Crystal record: RbKMg2BiSb (Aem2)

This crystal was built from RbKMg2Bi2 (P4mm) by replacing 50% of the Bi by Sb in an ordered pattern, then rearranging the Sb and Bi atoms into a pattern of space group Aem2.

PBEsol: plane-wave DFT (VASP), gave the structure
HSE06: hybrid DFT (VASP), at the PBEsol geometry
SevenNet-0: machine-learned potential, relaxed for itself

Computing times, on virtual CPUs of a shared Intel Xeon server
Method | k-points | One run
PBEsol (VASP) | 2×3×3 | 4 min on 6 CPUs
r2SCAN (VASP) | 2×3×3 | 7.7 min on 4 CPUs
rMS-RPBEl (VASP) | 2×3×3 | 7.2 min on 4 CPUs
HSE06 (VASP) | 1×2×2 | 3.8 min on 12 CPUs
B1WC (VASP) | 1×2×2 | 2.8 min on 12 CPUs
SevenNet-0 | n/a | under 1 s on 1 CPU
One run is the wall time to compute the 24-atom cell from scratch, at fixed geometry with those k-points, plus any analysis of its bands, orbitals and charges, which differs between methods.

Spin-orbit coupling is left out of the properties listed below, though the crystal holds Bi and Sb.

Band gap (eV): PBEsol gives 0.77, HSE06 gives 1.39
Formation energy (eV/atom): PBEsol gives −0.535, SevenNet-0 gives −0.540
Volume per atom (Å³): PBEsol gives 33.26, SevenNet-0 gives 35.65
Bulk modulus (GPa): SevenNet-0 gives 17

In PBEsol the gap is nearly direct in this ordered cell; the valence edge is mainly Bi p and Sb p; the conduction edge is mainly Sb s and Bi s.

At 0 K, SevenNet-0 finds no imaginary vibration at the zone centre.

data_RbKMg2BiSb
_symmetry_space_group_name_H-M 'Aem2'
_symmetry_Int_Tables_number 39
_cell_length_a 9.752
_cell_length_b 9.711
_cell_length_c 16.857
_cell_angle_alpha 90
_cell_angle_beta 90
_cell_angle_gamma 90
loop_
_atom_site_label
_atom_site_fract_x
_atom_site_fract_y
_atom_site_fract_z
Mg1 0.4986 0.25 0.4254
Mg2 0.0012 0.25 0.4252
Mg3 0.2484 0.0012 0.4252
K1 0 0 0.097
K2 0.5 0 0.0957
Rb1 0.2461 0.25 0.7471
Rb2 0.2461 0.25 0.2493
Sb1 0.2495 0.25 0.523
Bi1 0.2497 0.25 0.0271
Sb2 0 0 0.3284
Bi2 0.5 0 0.3239